Crystal record: Y2Cl3I3 (P-6)

Y2Cl3I3 was derived from La2Cl3I3 (P-6) by replacing La by Y.

Our DFT code relaxed the cell in PBEsol, with our DFT code's soft PAW datasets, plane waves to 420 eV, Gaussian smearing of 0.02 eV. That geometry also served for the hybrid HSE06 (our DFT code). A copy was also relaxed with the machine-learned potential PET-MAD-S 1.6 and r2SCAN (our DFT code).

Computing times, on virtual CPUs of a shared AMD EPYC server
Method | k-points | One run
PBEsol (our DFT code) | 4×4×6 | 19 s on 1 CPU
r2SCAN (our DFT code) | 4×4×6 | 27 s on 1 CPU
DD-RSH-CAM (our DFT code) | 2×2×3 | 52 s on 1 CPU
HSE06 (our DFT code) | 2×2×4 | 57 s on 1 CPU
PET-MAD-S 1.6 | n/a | under 1 s on 1 CPU
One run is the wall time to compute the 8-atom cell from scratch, at fixed geometry with those k-points, plus any analysis of its bands, orbitals and charges, which differs between methods. One run of DD-RSH-CAM (our DFT code) leaves out the run for its permittivity. Semilocal runs correct the energies, forces and stresses of HSE06 (our DFT code) for a coarse k-mesh, and a single run's time leaves them out.

Spin-orbit coupling is left out of the properties listed below, though the crystal holds I. The formation energy's elemental references include the I2 molecule. The HSE06 k-mesh is coarse, which can put its gap about 0.05 eV off.

The crystal is hexagonal (P-6). Its primitive cell in POSCAR format:
Y2Cl3I3
1.0
8.3266 0 0
-4.1633 7.2111 0
0 0 3.9604
Cl I Y
3 3 2
Direct
0.9873 0.7666 0.5
0.7793 0.0127 0.5
0.2334 0.2207 0.5
0.0282 0.4287 0
0.4005 0.9718 0
0.5713 0.5995 0
0 0 0
0.3333 0.6667 0.5

At 0 K, PBEsol finds it unstable against strain.

Band gap (eV): PBEsol gives 2.31, HSE06 gives 3.32, r2SCAN gives 2.53
Formation energy (eV/atom): PBEsol gives −1.962, PET-MAD-S 1.6 gives −2.170, r2SCAN gives −2.159
Volume per atom (Å³): PBEsol gives 29.72, PET-MAD-S 1.6 gives 33.31, r2SCAN gives 35.05
Mean static permittivity: PBEsol gives 11.3, r2SCAN gives 7.3
Harmonic-mean electron mass (m_e): PBEsol gives 0.934, HSE06 gives 0.862
Harmonic-mean hole mass (m_e): PBEsol gives 0.57, HSE06 gives 0.58
Long-wavelength refractive index: PBEsol gives 2.22, r2SCAN gives 1.94

In PBEsol the gap is direct; the valence edge is mainly I p; the conduction edge is mainly Y d. RPA@r2SCAN in the program VASP has no result, as it didn't converge within the allowed steps.